Crystal record: BeCdSSe (R3m)

The starting structure is that of CdS (F-43m), with half of the Cd replaced by Be and half of the S replaced by Se in one ordered arrangement.

Method
VASP relaxed the cell in LDA, with PBE PAW potentials (Be, S, Se, Cd), a 450 eV cutoff, Gaussian smearing of 0.02 eV. A copy was also relaxed with the machine-learned potential SevenNet-l3i5.

Computing times, on virtual CPUs of a shared server
Method | k-points | One run
LDA (VASP) | 9×9×9 | 84 s on 1 CPU
SevenNet-l3i5 | n/a | under 1 s on 1 CPU
One run is the wall time to compute the 4-atom cell from scratch, at fixed geometry with those k-points, plus any analysis of its bands, orbitals and charges, which differs between methods.

The formation energy's elemental references include the S8 molecule.

Structure
The crystal is trigonal (R3m). Its primitive cell in JSON:
{"lattice_angstrom": [[1.9113, 1.1035, 6.3598], [-1.9113, 1.1035, 6.3598], [0.0, -2.2069, 6.3598]], "species": ["Be", "S", "Se", "Cd"], "fractional": [[0.9964, 0.9964, 0.9964], [0.8896, 0.8896, 0.8896], [0.3647, 0.3647, 0.3647], [0.4994, 0.4994, 0.4994]]}

Be has 1 S at 2.04 and 3 Se at 2.31 Å; Cd has 3 S at 2.46 and 1 Se at 2.57 Å.

Stability
At 0 K, SevenNet-l3i5 finds no imaginary vibration in a supercell of 32 atoms.

Properties
Property | Method and value
Band gap (eV) | LDA gives 1.86
Formation energy (eV/atom) | LDA gives −0.717, SevenNet-l3i5 gives −0.694
Volume per atom (Å³) | LDA gives 20.12, SevenNet-l3i5 gives 21.68
Bulk modulus (GPa) | SevenNet-l3i5 gives 58
Harmonic-mean electron mass (m_e) | LDA gives 0.180
Harmonic-mean hole mass (m_e) | LDA gives 0.38

In LDA the gap is direct; the valence edge is mainly S p and Se p; the conduction edge is mainly Cd s and S s.